Relaxed structures: Li4ZnN2

One point defect at a time was put into Li4ZnN2: N vacancy; Li-on-Zn antisite; O interstitial. The perfect cell has 28 atoms. Its lattice was held, and the atoms relaxed.

A neutral N vacancy in Li4ZnN2 (R-3m), 28-atom cell, spin-polarized, relaxed in r2SCAN (VASP):
{"group": "R3m", "cell": {"a": 7.202, "c": 19.079}, "sites": [["Li", "3a", 0, 0, 0.0918], ["Li", "3a", 0, 0, 0.2813], ["Li", "3a", 0, 0, 0.6989], ["Li", "3a", 0, 0, 0.9185], ["Li", "9b", 0.0042, 0.5021, 0.2976], ["Li", "9b", 0.0281, 0.5141, 0.6999], ["Li", "9b", 0.1715, 0.343, 0.2498], ["Li", "9b", 0.1762, 0.3524, 0.4198], ["N", "3a", 0, 0, 0.596], ["N", "9b", 0.1673, 0.3347, 0.7374], ["N", "9b", 0.168, 0.3359, 0.9317], ["Zn", "3a", 0, 0, 0.4965], ["Zn", "9b", 0.1667, 0.3334, 0.8349]]}

A neutral N vacancy in Li4ZnN2 (R-3m), 28-atom cell, spin-polarized, relaxed in PBEsol (VASP):
{"group": "R3m", "cell": {"a": 7.207, "c": 19.013}, "sites": [["Li", "3a", 0, 0, 0.2172], ["Li", "3a", 0, 0, 0.4089], ["Li", "3a", 0, 0, 0.5823], ["Li", "3a", 0, 0, 0.802], ["Li", "9b", 0.009, 0.5045, 0.5838], ["Li", "9b", 0.0203, 0.5101, 0.4133], ["Li", "9b", 0.1679, 0.3358, 0.5356], ["Li", "9b", 0.1798, 0.3596, 0.1331], ["N", "3a", 0, 0, 0.9048], ["N", "9b", 0.0013, 0.5007, 0.0958], ["N", "9b", 0.0023, 0.5012, 0.9016], ["Zn", "3a", 0, 0, 0.0041], ["Zn", "9b", 0.0015, 0.5008, 0.9983]]}

A neutral Li-on-Zn antisite in Li4ZnN2 (R-3m), 28-atom cell, spin-polarized, relaxed in r2SCAN (VASP):
{"group": "R-3m", "cell": {"a": 7.202, "c": 19.079}, "sites": [["Li", "3a", 0, 0, 0], ["Li", "6c", 0, 0, 0.204], ["Li", "6c", 0, 0, 0.419], ["Li", "18h", 0.0053, 0.5026, 0.7998], ["Li", "18h", 0.009, 0.5045, 0.5823], ["N", "6c", 0, 0, 0.0993], ["N", "18h", 0.0022, 0.5011, 0.0956], ["Zn", "9e", 0, 0.5, 0]]}

A neutral Li-on-Zn antisite in Li4ZnN2 (R-3m), 28-atom cell, spin-polarized, relaxed in PBEsol (VASP):
{"group": "R-3m", "cell": {"a": 7.207, "c": 19.013}, "sites": [["Li", "3a", 0, 0, 0], ["Li", "6c", 0, 0, 0.204], ["Li", "6c", 0, 0, 0.4186], ["Li", "18h", 0.0056, 0.5028, 0.7998], ["Li", "18h", 0.0094, 0.5047, 0.5829], ["N", "6c", 0, 0, 0.0992], ["N", "18h", 0.0022, 0.5011, 0.0956], ["Zn", "9e", 0, 0.5, 0]]}

A neutral O interstitial in Li4ZnN2 (R-3m), 28-atom cell, relaxed in r2SCAN (VASP):
29
Lattice="-3.6009 -6.237 0 -7.2019 0 0 3.6009 2.079 -6.3595" pbc="T T T"
Zn -3.625 -4.11 -6.339
Zn -5.273 -1.028 -6.346
Li 0.165 -2.278 -4.999
Li 1.708 1.014 -4.778
Li -3.502 -2.013 -4.668
N -7.231 -4.24 -4.565
N -2.082 -0.593 -4.645
Li -1.78 1.269 -4.644
N -3.566 -4.063 -4.513
N -5.383 -1.034 -4.516
O -1.19 -1.632 -4.052
Li -0.026 -0.157 -3.873
Li -1.74 -3.323 -3.766
Li -5.315 -2.988 -3.823
Li -3.726 0.106 -3.832
Li -7.17 -4.23 -2.474
Li -3.62 -4.203 -2.535
Li -5.38 -1.002 -2.479
Li -1.913 -0.906 -2.485
Li -7.362 -2.042 -2.092
N -5.423 -3.112 -1.908
N -0.044 0.02 -1.853
N -1.84 -3.205 -1.792
N -3.63 -0.003 -1.806
Li -3.578 -2.138 -1.564
Li -9.066 -5.198 -1.545
Li -5.371 -5.14 -1.491
Zn -5.634 -2.811 -0.139
Zn -7.232 -0.213 -0.038

A neutral O interstitial in Li4ZnN2 (R-3m), 28-atom cell, relaxed in PBEsol (VASP):
29
Lattice="-3.6036 -6.2416 0 -7.2072 0 0 3.6036 2.0805 -6.3376" pbc="T T T"
Zn -3.638 -4.101 -6.315
Zn -5.249 -1.041 -6.332
Li 0.155 -2.264 -5.018
Li 1.717 1.005 -4.803
N -7.224 -4.238 -4.55
Li -3.513 -2.016 -4.629
N -2.089 -0.599 -4.619
Li -1.769 1.261 -4.619
N -3.563 -4.07 -4.495
N -5.388 -1.036 -4.506
O -1.198 -1.629 -4.053
Li -0.016 -0.144 -3.855
Li -1.732 -3.334 -3.763
Li -5.347 -2.994 -3.816
Li -3.732 0.112 -3.815
Li -7.167 -4.236 -2.452
Li -3.619 -4.19 -2.527
Li -5.374 -1.019 -2.466
Li -1.932 -0.902 -2.47
Li -7.374 -2.04 -2.091
N -5.427 -3.114 -1.895
N -1.841 -3.209 -1.793
N -3.638 -0.003 -1.797
N -0.045 0.019 -1.849
Li -9.073 -5.211 -1.557
Li -5.358 -5.135 -1.456
Li -3.586 -2.146 -1.517
Zn -5.679 -2.795 -0.136
Zn -7.212 -0.228 -0.04
